Relaxed structures: Ga2Al3NP4

Films of Ga2Al3NP4 with (010) faces were cut to different thicknesses. Each has the bulk's composition, and bare surfaces. Indices refer to the conventional cell of the ordered crystal (Cm). The in-plane lattice was held at the bulk's, and all atoms relaxed.

The (010) surface of Ga2Al3NP4 (Cm), 3.7 Å film, relaxed in PBEsol (Quantum ESPRESSO):
20
Lattice="10.9948 -0.0033 0 -2.3838 8.7897 0 0 0 14.8523" pbc="T T F"
P 2.849 3.072 6.006
P -1.047 8.277 5.975
P 8.557 4.572 6.247
P 4.098 6.664 6.334
Al -0.794 6.122 6.833
Al 2.844 0.956 6.989
Ga 4.262 4.499 7.165
Ga 1.086 3.777 7.3
N 7.52 1.24 7.415
Al 8.777 2.557 7.424
N 0.831 5.636 7.437
Al 2.088 6.953 7.429
Ga 5.392 8.17 7.552
Ga 10.952 0.102 7.687
Al 7.15 5.349 7.864
Al 5.896 1.726 8.02
P -0.207 2.271 8.518
P 4.252 0.179 8.605
P 7.155 7.465 8.847
P 5.642 3.881 8.877

The (010) surface of Ga2Al3NP4 (Cm), 5.6 Å film, relaxed in PBEsol (Quantum ESPRESSO):
30
Lattice="10.9948 -0.0033 0 -2.3838 8.7897 0 0 0 16.7047" pbc="T T F"
P 2.297 3.25 6.198
P 8.723 4.721 6.235
P 3.532 6.741 6.239
P -1.061 8.149 6.187
Al 2.809 1.032 6.748
Ga 4.108 4.566 6.748
N 7.494 1.276 6.821
Al 8.861 2.475 6.818
Ga 5.253 8.194 6.843
Al -0.43 6.013 6.896
P 4.403 0.425 8.352
Al 6.457 1.644 8.352
P -0.385 2.091 8.352
Ga 1.349 3.714 8.352
P 5.698 3.904 8.352
Al 7.685 5.179 8.352
N 0.757 5.693 8.352
Al 2.331 6.853 8.352
P 6.934 7.437 8.352
Ga -2.016 8.616 8.352
Al -0.43 6.013 9.809
N 7.494 1.276 9.884
Al 8.861 2.475 9.887
Ga 5.253 8.194 9.861
Al 2.809 1.032 9.956
Ga 4.108 4.566 9.957
P 2.297 3.25 10.507
P 8.723 4.721 10.47
P 3.532 6.741 10.466
P -1.061 8.149 10.517

The (010) surface of Ga2Al3NP4 (Cm), 7.4 Å film, relaxed in PBEsol (Quantum ESPRESSO):
40
Lattice="10.9948 -0.0033 0 -2.3838 8.7897 0 0 0 18.557" pbc="T T F"
P 8.716 4.758 6.131
P 2.269 3.21 6.233
P 3.532 6.685 6.173
P -0.996 8.191 6.198
Ga 4.07 4.527 6.818
Al 2.837 1.046 6.916
Al 8.773 2.561 6.906
Ga 5.163 8.192 6.893
N 7.491 1.276 6.965
Al -0.538 6.049 7.035
Al 7.537 5.254 8.113
Al 2.306 6.801 8.227
Ga -2.158 8.761 8.171
Ga 1.271 3.725 8.319
P 5.679 3.856 8.347
P 6.866 7.506 8.3
P -0.526 2.179 8.43
N 0.719 5.698 8.397
P 4.445 0.373 8.45
Al 6.468 1.615 8.458
P 8.751 4.766 10.107
Al -0.222 6.012 10.099
P 3.779 6.572 10.127
N 7.408 1.301 10.16
Ga 5.577 8.118 10.238
P -1.01 8.253 10.21
Al 8.996 2.404 10.33
P 2.56 3.113 10.257
Al 3.231 0.861 10.444
Ga 4.532 4.364 10.386
Al 6.151 1.653 11.522
Al 7.143 5.44 11.641
N 0.801 5.673 11.592
Ga 10.76 0.131 11.739
Ga 0.858 3.799 11.664
Al 2.083 6.957 11.651
P 6.575 7.603 12.324
P 4.41 0.365 12.426
P 10.221 2.289 12.384
P 5.693 3.794 12.359
